Monoclinic Ti4PdNi3Si4 from first principles

This crystal was built from Ti4IrNi3Si4 (Pm; itself made from TiNiSi by substitution) by replacing Ir by Pd.

We optimised the atoms and lattice with plane-wave r2SCAN in our DFT code, keeping the symmetry. We then ran optB86b-vdW (VASP) on the result. For comparison we relaxed it with PBEsol (our DFT code) and the machine-learned potential MACE-MPA-0.

Computing times, on virtual CPUs of a shared Intel Xeon (Granite Rapids) server
Method | k-points | One run
r2SCAN (our DFT code) | 6×9×5 | 2.4 min on 6 CPUs
PBEsol (our DFT code) | 6×9×5 | 85 s on 4 CPUs
optB86b-vdW (VASP) | 6×9×5 | not given
r2SCAN+rVV10 (our DFT code) | 6×9×5 | 7.9 min on 2 CPUs
MACE-MPA-0 | n/a | under 1 s on 1 CPU
One run is the wall time to compute the 12-atom cell from scratch, at fixed geometry with those k-points, plus any analysis of its bands, orbitals and charges, which differs between methods.

The properties listed below are for a state with no moment on Ni. The density of states is a broadened average over interpolated bands, and can be 20% or more from the value at the Fermi level itself.

The crystal is monoclinic (Pm). Its primitive cell in fractional coordinates:
a, b, c = 6.187, 3.669, 7.084 Å; α, β, γ = 90°, 90.47°, 90°
Si 0.767 0.5 0.3773
Si 0.2303 0 0.6114
Si 0.26 0.5 0.1365
Si 0.7423 0 0.8763
Ti 0.0228 0.5 0.8182
Ti 0.9721 0 0.1844
Ti 0.5268 0.5 0.6733
Ti 0.4803 0 0.3211
Ni 0.1362 0.5 0.4426
Ni 0.8585 0 0.5598
Ni 0.646 0.5 0.0621
Pd 0.3577 0 0.9369

Property | Method and value
Formation energy (eV/atom) | r2SCAN gives −0.863, PBEsol gives −0.911, MACE-MPA-0 gives −0.838
Volume per atom (Å³) | r2SCAN gives 13.40, PBEsol gives 13.22, MACE-MPA-0 gives 13.68
Bulk modulus (GPa) | MACE-MPA-0 gives 161
Density of states within 0.4 eV of E_F (states/eV per atom) | r2SCAN gives 0.46, PBEsol gives 0.51, optB86b-vdW gives 0.53

It has no band gap in r2SCAN, and the states at the Fermi level are mainly Ti d and Ni d.

At 0 K, MACE-MPA-0 finds no imaginary vibration in a supercell of 48 atoms.